Relaxed structures: Ba2UCrO6

The Cr and U atoms of Ba2UCrO6 were arranged in different patterns on the sites that they share. All patterns used one cell of 20 atoms with 4 of these sites, and the atoms and the lattice relaxed.

Ba2UCrO6 (P4/mmm), P4/mmm order with 67% unlike pairs, spin-polarized, relaxed in PBEsol (VASP):
{"group": "P4/mmm", "cell": {"a": 5.765, "c": 4.276}, "sites": [["Ba", "2e", 0, 0.5, 0.5], ["Cr", "1c", 0.5, 0.5, 0], ["O", "1b", 0, 0, 0.5], ["O", "1d", 0.5, 0.5, 0.5], ["O", "4j", 0.2579, 0.2579, 0], ["U", "1a", 0, 0, 0]]}

Ba2UCrO6 (P4/mmm), P4/mmm order with 33% unlike pairs, spin-polarized, relaxed in PBEsol (VASP):
{"group": "P4/mmm", "cell": {"a": 4.195, "c": 8.194}, "sites": [["Ba", "2g", 0, 0, 0.2126], ["Cr", "1c", 0.5, 0.5, 0], ["O", "2e", 0, 0.5, 0.5], ["O", "2f", 0, 0.5, 0], ["O", "2h", 0.5, 0.5, 0.2417], ["U", "1d", 0.5, 0.5, 0.5]]}
